Monoclinic CoRh4PtNi2 from first principles

This crystal was modelled from Co5PtNi2 (Cm; itself made from Co by substitution) by replacing 80% of the Co by Rh in an ordered pattern.

The DFT code relaxed the cell in r2SCAN, with the DFT code's soft PAW datasets, plane waves to 500 eV, Gaussian smearing of 0.1 eV. That geometry also served for the hybrid HSE06. A copy was also relaxed with PBEsol.

Computing times, on virtual CPUs of a shared AMD EPYC server
Method | k-points | One run
r2SCAN | 15×9×15 | 3.9 min on 12 CPUs
PBEsol | 15×9×15 | 3.4 min on 6 CPUs
HSE06 | 12×7×12 | 5.8 min on 16 CPUs
One run is the wall time to compute the 8-atom cell from scratch, at fixed geometry with those k-points, plus any analysis of its bands, orbitals and charges, which differs between methods.

r2SCAN tends to overstate a metal's moments. HSE06 tends to make a metal's bands too wide and its moments too large, so a GGA is often nearer to measurement. The density of states is a broadened average over interpolated bands, and can be 20% or more from the value at the Fermi level itself. Bulk CoRh4PtNi2 was computed with parallel spins. At its relaxed geometry under PBEsol, the lower of two antiparallel starts ends within 15 meV per magnetic atom, so the true order is left open. That test may not hold for r2SCAN, which finds much larger moments.

The crystal is monoclinic, Cm (No. 8), with a = 17.236 Å, b = 2.656 Å, c = 4.586 Å, β = 95.1°. Its sites are Rh 2a (0.0041, 0, 0.007), 2a (0.5057, 0, 0.501), 2a (0.7463, 0, 0.244), 2a (0.2441, 0, 0.748); Co 2a (0.6244, 0, 0.877); Ni 2a (0.1256, 0, 0.373), 2a (0.3745, 0, 0.125); Pt 2a (0.8754, 0, 0.625).

At 0 K, the machine-learned potential PET-OMat-S finds no imaginary vibration in a supercell of 64 atoms.

Method | Formation energy (eV/atom) | Spin moment per atom (μB) | Volume per atom (Å³) | Density of states within 0.4 eV of E_F (states/eV per atom)
r2SCAN | −0.003 | 0.86 | 13.07 | 1.07
HSE06 | n/a | 0.92 | n/a | 0.57
PBEsol | 0.037 | 0.57 | 12.74 | 1.45

It has no band gap in r2SCAN, and the states at the Fermi level are mainly Rh d and Ni d. It has none in HSE06 either.